Relaxed structures: CsNdTi2O6

In CsNdTi2O6, every Nd atom was replaced by Y, Lu or Bi. Each began in the structure of CsNdTi2O6, and the atoms and the lattice relaxed within its symmetry.

CsLuTi2O6 (P4/mmm), held on the lattice of CsNdTi2O6, relaxed in PBE (VASP):
{"group": "P4/mmm", "cell": {"a": 4.011, "c": 7.878}, "sites": [["Cs", "1c", 0.5, 0.5, 0], ["Lu", "1d", 0.5, 0.5, 0.5], ["O", "1a", 0, 0, 0], ["O", "1b", 0, 0, 0.5], ["O", "4i", 0, 0.5, 0.2962], ["Ti", "2g", 0, 0, 0.2591]]}
